Relaxed structures: Rh4PtGa5

Films of Rh4PtGa5 were cut with (110) or (101) faces. Each has the bulk's composition, and bare surfaces. Indices refer to the conventional cell of the ordered crystal (P4/mmm). On the cubic axes of the simpler crystal in which Rh and Pt aren't told apart, (110) is of the type {110} and (101) is of the type {510}. The in-plane lattice was held at the bulk's, and all atoms relaxed.

The (110) surface of Rh4PtGa5 (P4/mmm), 8.3 Å film, relaxed in r2SCAN:
40
Lattice="16.1176 0 0 0 4.1406 0 0 0 19.1979" pbc="T T F"
Ga 1.666 0 6.404
Ga 4.896 0 6.367
Ga 8.059 0 6.351
Ga 11.222 0 6.367
Ga 14.451 0 6.404
Rh 6.502 2.07 6.527
Rh 9.616 2.07 6.527
Rh 3.335 2.07 6.558
Rh 12.783 2.07 6.558
Pt 0 2.07 6.7
Ga 1.789 2.07 8.534
Ga 4.939 2.07 8.52
Ga 8.059 2.07 8.526
Ga 11.179 2.07 8.52
Ga 14.329 2.07 8.534
Rh 3.392 0 8.612
Rh 6.51 0 8.595
Rh 9.607 0 8.595
Rh 12.725 0 8.612
Pt 0 0 8.683
Pt 0 2.07 10.514
Rh 3.392 2.07 10.586
Rh 6.51 2.07 10.603
Rh 9.607 2.07 10.603
Rh 12.725 2.07 10.586
Ga 1.789 0 10.663
Ga 4.939 0 10.678
Ga 8.059 0 10.672
Ga 11.179 0 10.678
Ga 14.329 0 10.663
Pt 0 0 12.498
Rh 3.335 0 12.639
Rh 12.783 0 12.639
Rh 6.502 0 12.67
Rh 9.616 0 12.67
Ga 1.666 2.07 12.794
Ga 4.896 2.07 12.831
Ga 8.059 2.07 12.847
Ga 11.222 2.07 12.831
Ga 14.451 2.07 12.794

The (110) surface of Rh4PtGa5 (P4/mmm), 8.3 Å film, relaxed in PBEsol:
40
Lattice="16.0403 0 0 0 4.1321 0 0 0 19.1979" pbc="T T F"
Ga 8.02 0 6.344
Ga 1.672 0 6.408
Ga 4.879 0 6.359
Ga 11.161 0 6.359
Ga 14.368 0 6.408
Rh 6.469 2.066 6.542
Rh 9.571 2.066 6.542
Rh 3.319 2.066 6.572
Rh 12.721 2.066 6.572
Pt 0 2.066 6.709
Ga 1.779 2.066 8.545
Ga 4.915 2.066 8.528
Ga 8.02 2.066 8.533
Ga 11.125 2.066 8.528
Ga 14.262 2.066 8.545
Rh 3.374 0 8.613
Rh 6.478 0 8.596
Rh 9.562 0 8.596
Rh 12.667 0 8.613
Pt 0 0 8.681
Pt 0 2.066 10.516
Rh 3.374 2.066 10.585
Rh 6.478 2.066 10.602
Rh 9.562 2.066 10.602
Rh 12.667 2.066 10.585
Ga 1.779 0 10.653
Ga 4.915 0 10.67
Ga 8.02 0 10.665
Ga 11.125 0 10.67
Ga 14.262 0 10.653
Pt 0 0 12.489
Rh 3.319 0 12.626
Rh 12.721 0 12.626
Rh 6.469 0 12.656
Rh 9.571 0 12.656
Ga 1.672 2.066 12.79
Ga 4.879 2.066 12.839
Ga 11.161 2.066 12.839
Ga 14.368 2.066 12.79
Ga 8.02 2.066 12.853

The (101) surface of Rh4PtGa5 (P4/mmm), 8.6 Å film, relaxed in r2SCAN:
30
Lattice="16.3813 0 0 0 2.9278 0 0 0 21.0683" pbc="T T F"
Ga 1.16 1.464 6.611
Rh 9.561 0 6.752
Ga 4.593 1.464 7.181
Rh 12.609 0 7.293
Ga 7.769 1.464 7.502
Pt 15.759 0 7.712
Rh 2.723 0 8.042
Ga 10.852 1.464 8.246
Rh 6.034 0 8.674
Ga 13.866 1.464 8.766
Ga 0.903 1.464 9.361
Rh 8.987 0 9.522
Ga 4.073 1.464 9.867
Rh 12.028 0 10.129
Pt 15.329 0 10.534
Ga 7.139 1.464 10.534
Rh 2.25 0 10.939
Ga 10.204 1.464 11.201
Rh 5.29 0 11.546
Ga 13.375 1.464 11.708
Ga 0.412 1.464 12.302
Rh 8.244 0 12.394
Ga 3.425 1.464 12.822
Rh 11.555 0 13.027
Pt 14.9 0 13.356
Ga 6.508 1.464 13.567
Rh 1.668 0 13.775
Ga 9.685 1.464 13.887
Rh 4.716 0 14.316
Ga 13.118 1.464 14.457

The (101) surface of Rh4PtGa5 (P4/mmm), 8.6 Å film, relaxed in PBEsol:
30
Lattice="16.3042 0 0 0 2.9218 0 0 0 21.0683" pbc="T T F"
Ga 1.145 1.461 6.592
Rh 9.553 0 6.777
Ga 4.574 1.461 7.169
Rh 12.557 0 7.307
Ga 7.751 1.461 7.515
Pt 15.659 0 7.702
Rh 2.698 0 8.035
Ga 10.816 1.461 8.287
Rh 6.011 0 8.68
Ga 13.797 1.461 8.793
Ga 0.882 1.461 9.335
Rh 8.952 0 9.533
Ga 4.052 1.461 9.845
Rh 11.982 0 10.152
Pt 15.257 0 10.534
Ga 7.105 1.461 10.534
Rh 2.228 0 10.916
Ga 10.158 1.461 11.223
Rh 5.258 0 11.535
Ga 13.328 1.461 11.733
Ga 0.414 1.461 12.276
Rh 8.199 0 12.389
Ga 3.395 1.461 12.782
Rh 11.512 0 13.034
Pt 14.855 0 13.366
Ga 6.459 1.461 13.554
Rh 1.654 0 13.762
Ga 9.636 1.461 13.899
Rh 4.657 0 14.291
Ga 13.065 1.461 14.477
